IrRh2Pt (I4/mmm)

The starting structure is a calculated one from the Alexandria database (agm003190071).

We optimised the atoms and lattice with plane-wave r2SCAN in our DFT code, keeping the symmetry. For comparison we relaxed it with PBEsol (our DFT code).

Computing times, on virtual CPUs of a shared AMD EPYC server
Method | k-points | One run
r2SCAN (our DFT code) | 13×13×13 | 54 s on 1 CPU
PBEsol (our DFT code) | 13×13×13 | 38 s on 1 CPU
OFR2 (VASP) | 13×13×13 | not given
r2SCAN+SOC (our DFT code) | 13×13×13 | 1.7 min on 1 CPU
HSE06 (our DFT code) | 11×11×11 | 36 s on 8 CPUs
PBEsol+DMFT (w2dynamics) | 16×16×16 | not given
One run is the wall time to compute the 4-atom cell from scratch, at fixed geometry with those k-points, plus any analysis of its bands, orbitals and charges, which differs between methods. DMFT's k-points and times are for primitive cells, which can have fewer atoms, and one run covers its bands and all the iterations of its loop.

The plasma energy is the unscreened one, from the bands' slopes on the Fermi surface, which was sampled on a fine grid of its own, and not on the k-mesh. It is not the plasmon's energy, which is shifted by transitions between bands. Among metals that have been measured, Drude fits to optical data mostly come within 10% of such values for simple and noble metals. They are up to about 40% lower for transition metals and their compounds, and lower still for strongly correlated ones. The mean over directions is a root mean square. Spin-orbit coupling can matter with Ir and Pt: in tests on metals with 5d elements, it lowered the plasma energy by 5% typically and 17% at most. The resistivity is only the part that phonons cause in a perfect, ordered crystal, by the Boltzmann equation with harmonic phonons and no thermal expansion. In tests, half of 74 compounds measured 1.1 to 2 times r2SCAN's value, or 1.2 to 2.1 times PBEsol's, in part from their defects. A quarter measured more, carbides often several times as much, and a few about a third less than was computed. Spin-orbit coupling is left out, and can matter with Ir or Pt: in tests with Ta, W, Re, Ir and Pt, leaving it out put the resistivity 4 to 36% low. The mean over directions is the inverse of the mean conductivity, and is near a polycrystal's value.

The crystal is tetragonal, I4/mmm (No. 139), with a = 3.839 Å, c = 7.705 Å. Its sites are Rh 4d (0, 1/2, 1/4); Ir 2a (0, 0, 0); Pt 2b (0, 0, 1/2).

At 0 K, r2SCAN finds no imaginary vibration in a supercell of 500 atoms.

Method | Formation energy (eV/atom) | Volume per atom (Å³) | Resistivity from phonons at 300 K (mean over directions), in μΩ cm | Drude plasma energy (mean over directions), in eV
r2SCAN | −0.016 | 14.20 | 7.5 | 7.83
PBEsol | −0.016 | 13.99 | 6.8 | 7.83

It has no band gap in r2SCAN, and the states at the Fermi level are mainly Rh d and Ir d. It has none in HSE06 either. Dynamical mean-field theory (PBEsol+DMFT in w2dynamics; U = 4.5 eV and J = 0.67 eV on Rh d) describes the paramagnet at 600 K. Such results depend on U and J. The paramagnet is a Fermi liquid. It has a mass enhancement of 1.1 and no large unscreened d moment.